Relaxed structures: NdSb

Shear strain was applied to NdSb between [100] and [001]. The strain is the decrease of the right angle between them, in hundredths of a radian. Only the atoms relaxed in the strained cells.

NdSb (I4/mmm), +1.5% shear strain between [100] and [001], spin-polarized, relaxed in PBEsol (VASP):
{"group": "C2/m", "cell": {"a": 7.671, "b": 4.466, "c": 4.467, "beta": 124.75}, "sites": [["Nd", "2a", 0, 0, 0], ["Sb", "2d", 0, 0.5, 0.5]]}

NdSb (I4/mmm), +4.5% shear strain between [100] and [001], spin-polarized, relaxed in PBEsol (VASP):
{"group": "C2/m", "cell": {"a": 7.562, "b": 4.466, "c": 4.468, "beta": 123.59}, "sites": [["Nd", "2a", 0, 0, 0], ["Sb", "2d", 0, 0.5, 0.5]]}
